Relaxed structures: BaPtP

In BaPtP, one P atom in 16 was replaced by As or Se. All runs used one cell of 48 atoms, in which the atoms and the lattice relaxed.

As substituting for P in BaPtP (P213), 1 in 16, relaxed in LDA:
{"group": "R3", "cell": {"a": 18.29, "c": 11.194}, "sites": [["As", "3a", 0, 0, 0.6712], ["Ba", "3a", 0, 0, 0.388], ["Ba", "9b", 0.0458, 0.204, 0.2031], ["Ba", "9b", 0.0461, 0.7047, 0.2037], ["Ba", "9b", 0.1308, 0.0097, 0.8723], ["Ba", "9b", 0.158, 0.4546, 0.2041], ["Ba", "9b", 0.1666, 0.3336, 0.7219], ["P", "9b", 0.0553, 0.3608, 0.4445], ["P", "9b", 0.0559, 0.8603, 0.4421], ["P", "9b", 0.138, 0.6949, 0.4466], ["P", "9b", 0.1386, 0.1112, 0.1111], ["P", "9b", 0.1666, 0.3336, 0.9998], ["Pt", "3a", 0, 0, 0.0994], ["Pt", "9b", 0.017, 0.3834, 0.6335], ["Pt", "9b", 0.0181, 0.8779, 0.6321], ["Pt", "9b", 0.0334, 0.8162, 0.9675], ["Pt", "9b", 0.1664, 0.3336, 0.4319], ["Pt", "9b", 0.1841, 0.7172, 0.9664]]}

As substituting for P in BaPtP (P213), 1 in 16, relaxed in r2SCAN:
{"group": "R3", "cell": {"a": 18.621, "c": 11.396}, "sites": [["As", "3a", 0, 0, 0.67], ["Ba", "3a", 0, 0, 0.3878], ["Ba", "9b", 0.0458, 0.2041, 0.2032], ["Ba", "9b", 0.046, 0.7048, 0.2038], ["Ba", "9b", 0.1305, 0.0094, 0.8722], ["Ba", "9b", 0.1582, 0.4547, 0.2042], ["Ba", "9b", 0.1666, 0.3336, 0.7217], ["P", "9b", 0.0551, 0.3602, 0.4449], ["P", "9b", 0.0556, 0.8595, 0.4424], ["P", "9b", 0.1383, 0.1115, 0.1114], ["P", "9b", 0.1387, 0.6953, 0.4469], ["P", "9b", 0.1666, 0.3336, 0.999], ["Pt", "3a", 0, 0, 0.1], ["Pt", "9b", 0.0167, 0.3833, 0.6334], ["Pt", "9b", 0.0177, 0.8771, 0.6317], ["Pt", "9b", 0.0335, 0.8165, 0.9672], ["Pt", "9b", 0.1665, 0.3336, 0.4325], ["Pt", "9b", 0.1837, 0.7169, 0.9662]]}

Se substituting for P in BaPtP (P213), 1 in 16, relaxed in LDA:
{"group": "R3", "cell": {"a": 18.297, "c": 11.204}, "sites": [["Ba", "3a", 0, 0, 0.3937], ["Ba", "9b", 0.0452, 0.2034, 0.2027], ["Ba", "9b", 0.0466, 0.7045, 0.204], ["Ba", "9b", 0.1311, 0.0104, 0.8707], ["Ba", "9b", 0.1573, 0.4542, 0.204], ["Ba", "9b", 0.1664, 0.8328, 0.7219], ["P", "9b", 0.0552, 0.3614, 0.4443], ["P", "9b", 0.0567, 0.8611, 0.4397], ["P", "9b", 0.1369, 0.6951, 0.4488], ["P", "9b", 0.1384, 0.111, 0.1108], ["P", "9b", 0.1665, 0.3338, 0.0002], ["Pt", "3a", 0, 0, 0.0998], ["Pt", "9b", 0.0172, 0.3836, 0.6336], ["Pt", "9b", 0.018, 0.8742, 0.631], ["Pt", "9b", 0.0342, 0.8168, 0.9684], ["Pt", "9b", 0.166, 0.3337, 0.4321], ["Pt", "9b", 0.1841, 0.7173, 0.9656], ["Se", "3a", 0, 0, 0.6733]]}

Se substituting for P in BaPtP (P213), 1 in 16, relaxed in r2SCAN:
{"group": "R3", "cell": {"a": 18.636, "c": 11.412}, "sites": [["Ba", "3a", 0, 0, 0.3937], ["Ba", "9b", 0.0451, 0.2035, 0.2027], ["Ba", "9b", 0.0465, 0.7048, 0.2043], ["Ba", "9b", 0.1309, 0.0101, 0.8704], ["Ba", "9b", 0.1575, 0.4544, 0.2043], ["Ba", "9b", 0.1666, 0.8326, 0.7217], ["P", "9b", 0.0549, 0.3607, 0.4448], ["P", "9b", 0.0567, 0.8605, 0.439], ["P", "9b", 0.1374, 0.6955, 0.4503], ["P", "9b", 0.1379, 0.1112, 0.1111], ["P", "9b", 0.1664, 0.3339, 0.9993], ["Pt", "3a", 0, 0, 0.1003], ["Pt", "9b", 0.0169, 0.3834, 0.6335], ["Pt", "9b", 0.0181, 0.8713, 0.6302], ["Pt", "9b", 0.0344, 0.8172, 0.9687], ["Pt", "9b", 0.1659, 0.3338, 0.4326], ["Pt", "9b", 0.1838, 0.7172, 0.9652], ["Se", "3a", 0, 0, 0.6717]]}
